Relaxed structures: YTaO4

In YTaO4, one Ta atom in 4 was replaced by Nb, Hf or W. All runs used one cell of 24 atoms, in which the atoms and the lattice relaxed.

Nb substituting for Ta in YTaO4 (P2/c), 1 in 4, relaxed in PBEsol (VASP):
24
Lattice="4.4998 0 5.2439 -5.1022 5.4143 0.0068 -5.1022 -5.4143 0.0068" pbc="T T T"
O -6.454 -2.38 0.073
O -6.467 3.034 0.057
O -8.989 -0.431 0.533
O -3.881 -0.427 0.516
Ta -2.707 -1.652 1.318
Y -5.253 1.271 1.319
Y -0.151 1.279 1.313
Ta -2.696 3.763 1.314
O -6.625 -0.427 2.123
O -1.517 -0.431 2.106
O -4.052 -2.38 2.566
O -4.039 3.034 2.582
O -1.673 -3.03 2.683
O -1.667 2.381 2.677
O -4.187 0.431 3.147
O 0.914 0.439 3.149
Nb -3.003 -3.786 3.941
Y -5.543 -1.279 3.942
Y -0.463 -1.279 3.941
Ta -3.003 1.65 3.941
O -1.819 0.431 4.736
O 3.285 0.439 4.72
O 0.763 -3.034 5.199
O 0.77 2.384 5.193

Hf substituting for Ta in YTaO4 (P2/c), 1 in 4, relaxed in PBEsol (VASP):
24
Lattice="4.5549 0 5.2777 -5.1296 5.3993 -0.023 -5.1296 -5.3993 -0.023" pbc="T T T"
O -6.507 2.995 0.027
O -6.499 -2.391 0.077
O -8.974 -0.38 0.468
O -3.88 -0.395 0.467
Ta -2.704 -1.638 1.293
Y -5.273 1.292 1.291
Y -0.144 1.274 1.314
Ta -2.713 3.762 1.312
O -6.667 -0.395 2.114
O -1.573 -0.38 2.114
O -4.048 -2.391 2.504
O -4.04 2.995 2.554
O -1.628 -2.961 2.655
O -1.658 2.399 2.704
O 0.879 0.344 3.096
O -4.18 0.411 3.114
Hf -2.996 -3.798 3.929
Y -5.545 -1.282 3.937
Y -0.447 -1.282 3.922
Ta -2.996 1.629 3.929
O -1.811 0.411 4.745
O 3.388 0.344 4.81
O 0.796 -3 5.178
O 0.766 2.438 5.227

W substituting for Ta in YTaO4 (P2/c), 1 in 4, spin-polarized, relaxed in PBEsol (VASP):
24
Lattice="4.4886 0 5.2177 -5.1058 5.4303 0.0207 -5.1058 -5.4303 0.0207" pbc="T T T"
O -6.485 -2.376 0.05
O -6.472 3.051 0.071
O -3.899 -0.445 0.545
O -9.007 -0.441 0.57
Ta -2.714 -1.665 1.325
Y -5.26 1.269 1.33
Y -0.154 1.273 1.31
Ta -2.7 3.765 1.315
O -6.621 -0.445 2.116
O -1.513 -0.441 2.091
O -4.036 -2.376 2.611
O -4.048 3.051 2.59
O -1.672 -3.057 2.692
O -1.676 2.381 2.659
O -4.202 0.443 3.159
O 0.873 0.457 3.177
W -3.016 -3.778 3.939
Y -5.554 -1.279 3.948
Y -0.477 -1.279 3.93
Ta -3.016 1.668 3.939
O -1.83 0.443 4.719
O 3.307 0.457 4.66
O 0.75 -3.049 5.199
O 0.746 2.374 5.166
